Relaxed structures: La2YAl3O9

In La2YAl3O9, every Y atom was replaced by Sc or Lu. Each began in the structure of La2YAl3O9, and the atoms and the lattice relaxed within its symmetry.

La2YAl3O9 (Cmmm), unstable to distortion according to a learned potential, relaxed in r2SCAN (VASP):
{"group": "Cmmm", "cell": {"a": 5.307, "b": 15.906, "c": 3.749}, "sites": [["Al", "2a", 0, 0, 0], ["Al", "4i", 0, 0.3349, 0], ["La", "4j", 0, 0.1653, 0.5], ["O", "2d", 0, 0, 0.5], ["O", "4e", 0.25, 0.25, 0], ["O", "4j", 0, 0.3372, 0.5], ["O", "8p", 0.2462, 0.4187, 0], ["Y", "2c", 0, 0.5, 0.5]]}

La2ScAl3O9 (Cmmm), unstable to distortion according to a learned potential, relaxed in r2SCAN (VASP):
{"group": "Cmmm", "cell": {"a": 5.283, "b": 15.781, "c": 3.731}, "sites": [["Al", "2a", 0, 0, 0], ["Al", "4i", 0, 0.3363, 0], ["La", "4j", 0, 0.164, 0.5], ["O", "2d", 0, 0, 0.5], ["O", "4e", 0.25, 0.25, 0], ["O", "4j", 0, 0.3407, 0.5], ["O", "8p", 0.245, 0.4198, 0], ["Sc", "2c", 0, 0.5, 0.5]]}

La2LuAl3O9 (Cmmm), unstable to distortion according to a learned potential, relaxed in r2SCAN (VASP):
{"group": "Cmmm", "cell": {"a": 5.298, "b": 15.866, "c": 3.741}, "sites": [["Al", "2a", 0, 0, 0], ["Al", "4i", 0, 0.3354, 0], ["La", "4j", 0, 0.1649, 0.5], ["Lu", "2c", 0, 0.5, 0.5], ["O", "2d", 0, 0, 0.5], ["O", "4e", 0.25, 0.25, 0], ["O", "4j", 0, 0.3383, 0.5], ["O", "8p", 0.2454, 0.4192, 0]]}

La2LuAl3O9 (Cmmm), unstable to distortion according to a learned potential, relaxed in PBE (VASP):
{"group": "Cmmm", "cell": {"a": 5.34, "b": 15.994, "c": 3.772}, "sites": [["Al", "2a", 0, 0, 0], ["Al", "4i", 0, 0.3352, 0], ["La", "4j", 0, 0.1649, 0.5], ["Lu", "2c", 0, 0.5, 0.5], ["O", "2d", 0, 0, 0.5], ["O", "4e", 0.25, 0.25, 0], ["O", "4j", 0, 0.3382, 0.5], ["O", "8p", 0.2458, 0.419, 0]]}

La2ScAl3O9 (Cmmm), held on the lattice of La2YAl3O9, relaxed in r2SCAN (VASP):
{"group": "Cmmm", "cell": {"a": 5.308, "b": 15.906, "c": 3.749}, "sites": [["Al", "2a", 0, 0, 0], ["Al", "4i", 0, 0.3364, 0], ["La", "4j", 0, 0.1639, 0.5], ["O", "2d", 0, 0, 0.5], ["O", "4e", 0.25, 0.25, 0], ["O", "4j", 0, 0.3408, 0.5], ["O", "8p", 0.2452, 0.4197, 0], ["Sc", "2c", 0, 0.5, 0.5]]}
